Relaxed structures: TaNb4Ga3

Films of TaNb4Ga3 with (101) faces were cut to different thicknesses. Each has the bulk's composition, and bare surfaces. Indices refer to the conventional cell of the ordered crystal (I4/mcm). The in-plane lattice was held at the bulk's, and all atoms relaxed.

TaNb4Ga3 (I4/mcm), relaxed in PBEsol:
{"group": "I4/mcm", "cell": {"a": 10.202, "c": 5.063}, "sites": [["Ga", "4a", 0, 0, 0.25], ["Ga", "8h", 0.165, 0.335, 0.5], ["Nb", "16k", 0.0765, 0.222, 0], ["Ta", "4b", 0, 0.5, 0.25]]}

The (101) surface of TaNb4Ga3 (I4/mcm), 4.5 Å film, relaxed in r2SCAN:
16
Lattice="7.6966 -0.0012 0 -0.8449 7.6501 0 0 0 16.8418" pbc="T T F"
Ga 0.461 6.38 7.035
Ga 1.836 2.831 7.059
Nb 5.627 5.578 7.102
Ga 5.025 0.151 7.197
Nb 7.531 1.09 7.218
Ta 4.497 2.846 7.472
Nb 2.926 5.29 7.663
Nb 2.686 0.603 8.418
Nb -0.155 4.023 8.424
Nb 6.457 6.985 9.178
Ta 5.731 1.779 9.37
Nb 2.697 3.535 9.624
Ga 5.203 4.474 9.644
Nb 3.756 6.697 9.74
Ga 0.695 1.795 9.782
Ga 1.224 5.897 9.807

The (101) surface of TaNb4Ga3 (I4/mcm), 4.5 Å film, relaxed in PBEsol:
16
Lattice="7.6454 0 0 -0.8382 7.5993 0 0 0 16.8418" pbc="T T F"
Nb 5.716 5.323 6.898
Ga 1.849 2.967 7.055
Ga 0.567 6.322 7.071
Ga 5.067 0.1 7.176
Nb 7.477 1.178 7.215
Ta 4.514 2.829 7.449
Nb 3.057 5.383 7.914
Nb 2.748 0.68 8.361
Nb -0.233 3.916 8.481
Nb 6.264 6.812 8.928
Ta 5.646 1.767 9.393
Nb 2.683 3.418 9.626
Ga 5.093 4.496 9.666
Ga 0.665 1.629 9.787
Ga 1.109 5.874 9.771
Nb 3.605 6.873 9.943

The (101) surface of TaNb4Ga3 (I4/mcm), 6.8 Å film, relaxed in r2SCAN:
24
Lattice="7.6966 -0.0012 0 -0.8449 7.6501 0 0 0 19.1094" pbc="T T F"
Nb 5.625 5.503 6.723
Ga 0.495 6.452 7.049
Ga 1.981 2.806 7.124
Nb -0.116 1.078 7.226
Ta 4.639 2.9 7.321
Nb 3.015 5.335 7.612
Ga 5.125 0.067 7.657
Nb -0.284 3.972 8.071
Nb 2.704 0.589 8.644
Ga 5.138 4.646 9.328
Nb 6.523 6.998 9.305
Ta 5.566 1.969 9.555
Ga 1.217 5.707 9.555
Ga 0.578 1.838 9.782
Nb 2.764 3.473 9.805
Nb 3.663 6.623 10.465
Nb -0.343 4.025 11.039
Ga 3.724 1.322 11.453
Nb 0.651 7.453 11.497
Ta 6.594 1.149 11.789
Nb 4.459 3.874 11.883
Ga 5.947 6.147 11.985
Ga 2.037 5.071 12.06
Nb 1.376 2.415 12.386

The (101) surface of TaNb4Ga3 (I4/mcm), 6.8 Å film, relaxed in PBEsol:
24
Lattice="7.6454 0 0 -0.8382 7.5993 0 0 0 19.1094" pbc="T T F"
Nb 5.591 5.474 6.769
Ga 1.973 2.777 7.146
Ga 0.506 6.423 7.054
Nb 7.504 1.083 7.243
Ta 4.626 2.885 7.329
Nb 2.996 5.29 7.629
Ga 5.073 0.07 7.654
Nb -0.279 3.95 8.081
Nb 2.69 0.579 8.681
Ga 5.11 4.615 9.343
Nb 6.475 6.951 9.295
Ta 5.521 1.947 9.555
Ga 1.206 5.665 9.555
Ga 0.572 1.831 9.766
Nb 2.745 3.444 9.815
Nb 3.633 6.583 10.428
Nb -0.336 4.001 11.028
Ga 3.704 1.296 11.455
Nb 0.637 7.403 11.48
Ta 6.552 1.16 11.78
Nb 4.445 3.824 11.866
Ga 5.897 6.111 11.964
Ga 2.036 5.052 12.055
Nb 1.374 2.403 12.341

The (101) surface of TaNb4Ga3 (I4/mcm), 9.1 Å film, relaxed in r2SCAN:
32
Lattice="7.6966 -0.0012 0 -0.8449 7.6501 0 0 0 21.377" pbc="T T F"
Nb 5.57 5.59 6.913
Ga 1.927 2.745 7.039
Ga 0.442 6.473 7.041
Ta 4.575 2.919 7.286
Nb 7.482 1.144 7.352
Ga 4.998 0.114 7.532
Nb 2.911 5.241 7.532
Nb -0.238 3.973 8.135
Nb 2.625 0.607 8.659
Nb 6.54 6.949 9.336
Ga 5.156 4.555 9.389
Ta 5.544 1.923 9.477
Ga 1.21 5.73 9.555
Nb 2.72 3.428 9.69
Ga 0.55 1.833 9.998
Nb 3.696 6.647 10.196
Nb -0.323 4.118 11.181
Ga 3.669 1.281 11.379
Nb 0.654 7.337 11.687
Ga 2.163 5.035 11.822
Ta 6.371 1.19 11.9
Nb 4.53 3.814 12.041
Ga 5.914 6.208 11.988
Nb 1.594 2.508 12.718
Nb 3.612 6.792 13.242
Ga 6.917 2.999 13.845
Nb 0.463 5.523 13.845
Nb 4.434 1.969 14.025
Ta 7.34 0.194 14.092
Ga 2.292 0.37 14.338
Ga 2.931 4.291 14.336
Nb 5.5 5.174 14.464

The (101) surface of TaNb4Ga3 (I4/mcm), 9.1 Å film, relaxed in PBEsol:
32
Lattice="7.6454 0 0 -0.8382 7.5993 0 0 0 21.377" pbc="T T F"
Nb 5.521 5.58 6.992
Ga 0.448 6.449 7.047
Ga 1.912 2.72 7.057
Ta 4.557 2.919 7.315
Nb 7.404 1.155 7.395
Ga 4.919 0.137 7.512
Nb 2.886 5.206 7.559
Nb -0.231 3.952 8.147
Nb 2.597 0.604 8.693
Nb 6.501 6.91 9.339
Ga 5.143 4.527 9.434
Ta 5.505 1.903 9.485
Ga 1.194 5.686 9.568
Nb 2.711 3.405 9.693
Ga 0.551 1.836 10.003
Nb 3.67 6.606 10.166
Nb -0.317 4.088 11.211
Ga 3.64 1.259 11.374
Nb 0.642 7.288 11.684
Ga 2.158 5.007 11.809
Ta 6.331 1.192 11.892
Ga 5.855 6.167 11.943
Nb 4.497 3.784 12.038
Nb 1.594 2.491 12.684
Nb 3.584 6.742 13.23
Nb 0.467 5.488 13.818
Ga 6.917 2.957 13.866
Nb 4.432 1.939 13.982
Ta 7.28 0.175 14.062
Ga 2.278 0.374 14.32
Ga 2.905 4.244 14.33
Nb 5.477 5.114 14.385

The (101) surface of TaNb4Ga3 (I4/mcm), 11.3 Å film, relaxed in r2SCAN:
40
Lattice="7.6966 -0.0012 0 -0.8449 7.6501 0 0 0 23.6447" pbc="T T F"
Nb 5.61 5.576 6.847
Ga 1.933 2.763 7.039
Ga 0.472 6.47 7.026
Nb 7.514 1.085 7.314
Ta 4.573 2.886 7.288
Nb 2.962 5.257 7.529
Ga 5.036 0.087 7.562
Nb -0.233 3.986 8.122
Nb 2.652 0.632 8.631
Ga 5.134 4.58 9.335
Nb 6.551 6.934 9.348
Ta 5.556 1.947 9.466
Ga 1.265 5.766 9.517
Nb 2.733 3.439 9.725
Ga 0.557 1.827 9.935
Nb 3.735 6.663 10.276
Nb -0.313 4.176 11.06
Ga 3.726 1.306 11.434
Nb 0.68 7.351 11.653
Ta 6.407 1.21 11.822
Ga 2.166 5.068 11.822
Nb 4.598 3.842 11.992
Ga 5.952 6.205 12.211
Nb 1.551 2.506 12.585
Nb 3.58 6.802 13.368
Ga 6.817 3.113 13.71
Nb 0.484 5.453 13.92
Ga 2.958 4.249 14.128
Ta 7.234 0.444 14.179
Ga 2.201 0.315 14.31
Nb 4.384 1.982 14.297
Nb 5.4 5.064 15.014
Nb 1.353 2.565 15.523
Nb 2.266 5.88 16.115
Ga 4.597 7.373 16.083
Nb 6.162 2.296 16.33
Ta -0.267 7.221 16.356
Ga 3.745 3.538 16.619
Ga -0.1 4.584 16.606
Nb 3.138 0.897 16.798

The (101) surface of TaNb4Ga3 (I4/mcm), 11.3 Å film, relaxed in PBEsol:
40
Lattice="7.6454 0 0 -0.8382 7.5993 0 0 0 23.6447" pbc="T T F"
Nb 5.571 5.56 6.925
Ga 0.485 6.438 7.041
Ga 1.921 2.733 7.075
Ta 4.556 2.879 7.321
Nb 7.439 1.086 7.369
Ga 4.963 0.1 7.556
Nb 2.943 5.214 7.565
Nb -0.224 3.962 8.147
Nb 2.631 0.621 8.676
Ga 5.111 4.551 9.377
Nb 6.513 6.888 9.358
Ta 5.517 1.924 9.481
Ga 1.257 5.721 9.534
Nb 2.721 3.412 9.744
Ga 0.557 1.824 9.949
Nb 3.709 6.623 10.269
Nb -0.308 4.149 11.073
Ga 3.695 1.288 11.444
Nb 0.669 7.303 11.646
Ta 6.363 1.2 11.822
Ga 2.16 5.044 11.822
Nb 4.57 3.81 11.998
Ga 5.904 6.158 12.201
Nb 1.541 2.492 12.571
Nb 3.56 6.756 13.375
Ga 6.781 3.097 13.695
Nb 0.477 5.422 13.901
Ga 2.933 4.22 14.11
Ta 7.175 0.439 14.163
Ga 2.186 0.323 14.268
Nb 4.355 1.974 14.287
Nb 5.358 5.027 14.969
Nb 1.347 2.555 15.498
Nb 2.243 5.84 16.08
Ga 4.585 7.288 16.089
Nb 6.132 2.257 16.276
Ta -0.254 7.188 16.323
Ga 3.73 3.531 16.604
Ga -0.111 4.552 16.57
Nb 3.138 0.891 16.72
